Computed properties of W3P2N (R32)

This crystal was modelled from WN (P-6m2) by replacing 66.7% of the N by P in an ordered pattern.

How was it computed?
PBEsol: plane-wave DFT (VASP), gave the structure
HSE06: hybrid DFT (VASP), at the PBEsol geometry
PET-MAD-S 1.6: machine-learned potential, relaxed for itself
r2SCAN: meta-GGA DFT (VASP), relaxed for itself

Computing times, on virtual CPUs of a shared Intel Xeon server
Method | k-points | One run
PBEsol (VASP) | 9×9×9 | 62 s on 1 CPU
r2SCAN (VASP) | 9×9×9 | 3.9 min on 1 CPU
HSE06 (VASP) | 8×8×8 | 16 min on 16 CPUs
RPA@r2SCAN (VASP) | n/a | 2.3 h on 16 CPUs
PET-MAD-S 1.6 | n/a | under 1 s on 1 CPU
One run is the wall time to compute the 6-atom cell from scratch, at fixed geometry with those k-points, plus any analysis of its bands, orbitals and charges, which differs between methods. HSE06 (VASP) takes its exact exchange from every second k-point along each axis. The RPA's time for a cell covers about twenty starts of its program, on the primitive cell and several k-meshes, which count as one run.

The formation energy's elemental references include orthorhombic P. HSE06 tends to make a metal's bands too wide and its moments too large, so a GGA is often nearer to measurement. The density of states is a broadened average over interpolated bands, and can be 20% or more from the value at the Fermi level itself.

Where are the atoms?
Trigonal, R32 (No. 155, hexagonal axes), with a = 5.423 Å, c = 9.159 Å
P 6c (0, 0, 0.348)
N 3a (0, 0, 0)
W 9e (0, 0.6334, 1/2)

What does the calculation predict?
Property | PBEsol | HSE06 | PET-MAD-S 1.6 | r2SCAN
Formation energy (eV/atom) | −0.193 | n/a | −0.114 | −0.101
Volume per atom (Å³) | 12.96 | n/a | 13.03 | 13.14
Bulk modulus (GPa) | 284 | n/a | 266 | 281
Density of states within 0.4 eV of E_F (states/eV per atom) | 0.54 | 0.43 | n/a | 0.48
Shear modulus (GPa) | 98 | n/a | 126 | 110
Debye temperature from elasticity (K) | 386 | n/a | 434 | 408

It has no band gap in PBEsol, and the states at the Fermi level are mainly W d. It has none in HSE06 either.

What is known of its stability?
At 0 K, PBEsol finds no imaginary vibration at the zone centre. Its PBEsol energy of mixing from WN and WP in the P-6m2 structure is +231 meV/atom. The RPA's numerical error is about 5 meV per atom in a crystal with a clear gap and 15 in one without, or at times three times that, so it doesn't resolve smaller differences. Between two structures, the frozen 4f shell of W can add up to 5 meV per atom for each 1% by which their volumes differ. In RPA@r2SCAN (VASP), at the PBEsol geometry and so with some strain energy, this crystal's formation energy from the elements is −0.056 eV/atom, and its energy of mixing from WN and WP in the P-6m2 structure is 239.6 meV/atom.